Relaxed structures: GeSi3

A uniaxial stress strained GeSi3 along [0001]. Positive strain is tensile. Indices refer to the conventional cell of the ordered crystal (R3m). On the cubic axes of the simpler crystal in which Si and Ge aren't told apart, [0001] is of the type <111>. The atoms and the rest of the lattice relaxed, so that the only stress is the imposed one.

GeSi3 (R3m), -2.4% uniaxial strain along [0001], relaxed in PBEsol (VASP):
{"group": "R3m", "cell": {"a": 3.898, "c": 74.156}, "sites": [["Ge", "3a", 0, 0, 0.0305], ["Ge", "3a", 0, 0, 0.156], ["Ge", "3a", 0, 0, 0.1886], ["Ge", "3a", 0, 0, 0.4374], ["Si", "3a", 0, 0, 0.0625], ["Si", "3a", 0, 0, 0.2811], ["Si", "3a", 0, 0, 0.3124], ["Si", "3a", 0, 0, 0.4055], ["Si", "3a", 0, 0, 0.5323], ["Si", "3a", 0, 0, 0.5635], ["Si", "3a", 0, 0, 0.6555], ["Si", "3a", 0, 0, 0.6868], ["Si", "3a", 0, 0, 0.7811], ["Si", "3a", 0, 0, 0.8123], ["Si", "3a", 0, 0, 0.9066], ["Si", "3a", 0, 0, 0.938]]}

GeSi3 (R3m), -1.2% uniaxial strain along [0001], relaxed in PBEsol (VASP):
{"group": "R3m", "cell": {"a": 3.889, "c": 75.068}, "sites": [["Ge", "3a", 0, 0, 0.0306], ["Ge", "3a", 0, 0, 0.1561], ["Ge", "3a", 0, 0, 0.1885], ["Ge", "3a", 0, 0, 0.4373], ["Si", "3a", 0, 0, 0.0624], ["Si", "3a", 0, 0, 0.2812], ["Si", "3a", 0, 0, 0.3123], ["Si", "3a", 0, 0, 0.4055], ["Si", "3a", 0, 0, 0.5323], ["Si", "3a", 0, 0, 0.5634], ["Si", "3a", 0, 0, 0.6556], ["Si", "3a", 0, 0, 0.6867], ["Si", "3a", 0, 0, 0.7812], ["Si", "3a", 0, 0, 0.8122], ["Si", "3a", 0, 0, 0.9067], ["Si", "3a", 0, 0, 0.9379]]}

GeSi3 (R3m), +1.2% uniaxial strain along [0001], relaxed in PBEsol (VASP):
{"group": "R3m", "cell": {"a": 3.873, "c": 76.891}, "sites": [["Ge", "3a", 0, 0, 0.0307], ["Ge", "3a", 0, 0, 0.1562], ["Ge", "3a", 0, 0, 0.1884], ["Ge", "3a", 0, 0, 0.4372], ["Si", "3a", 0, 0, 0.0622], ["Si", "3a", 0, 0, 0.2813], ["Si", "3a", 0, 0, 0.3122], ["Si", "3a", 0, 0, 0.4057], ["Si", "3a", 0, 0, 0.5325], ["Si", "3a", 0, 0, 0.5633], ["Si", "3a", 0, 0, 0.6558], ["Si", "3a", 0, 0, 0.6865], ["Si", "3a", 0, 0, 0.7814], ["Si", "3a", 0, 0, 0.8121], ["Si", "3a", 0, 0, 0.9069], ["Si", "3a", 0, 0, 0.9377]]}

GeSi3 (R3m), +2.4% uniaxial strain along [0001], relaxed in PBEsol (VASP):
{"group": "R3m", "cell": {"a": 3.866, "c": 77.803}, "sites": [["Ge", "3a", 0, 0, 0.5629], ["Ge", "3a", 0, 0, 0.8117], ["Ge", "3a", 0, 0, 0.8437], ["Ge", "3a", 0, 0, 0.9692], ["Si", "3a", 0, 0, 0.0623], ["Si", "3a", 0, 0, 0.093], ["Si", "3a", 0, 0, 0.188], ["Si", "3a", 0, 0, 0.2186], ["Si", "3a", 0, 0, 0.3136], ["Si", "3a", 0, 0, 0.3442], ["Si", "3a", 0, 0, 0.4368], ["Si", "3a", 0, 0, 0.4674], ["Si", "3a", 0, 0, 0.5943], ["Si", "3a", 0, 0, 0.6879], ["Si", "3a", 0, 0, 0.7186], ["Si", "3a", 0, 0, 0.9379]]}

GeSi3 (R3m), +2.4% uniaxial strain along [0001], other dimensions held, relaxed in PBEsol (VASP):
{"group": "R3m", "cell": {"a": 3.881, "c": 77.803}, "sites": [["Ge", "3a", 0, 0, 0.5629], ["Ge", "3a", 0, 0, 0.8117], ["Ge", "3a", 0, 0, 0.8437], ["Ge", "3a", 0, 0, 0.9692], ["Si", "3a", 0, 0, 0.0623], ["Si", "3a", 0, 0, 0.0931], ["Si", "3a", 0, 0, 0.188], ["Si", "3a", 0, 0, 0.2186], ["Si", "3a", 0, 0, 0.3135], ["Si", "3a", 0, 0, 0.3442], ["Si", "3a", 0, 0, 0.4367], ["Si", "3a", 0, 0, 0.4674], ["Si", "3a", 0, 0, 0.5943], ["Si", "3a", 0, 0, 0.6879], ["Si", "3a", 0, 0, 0.7186], ["Si", "3a", 0, 0, 0.9379]]}
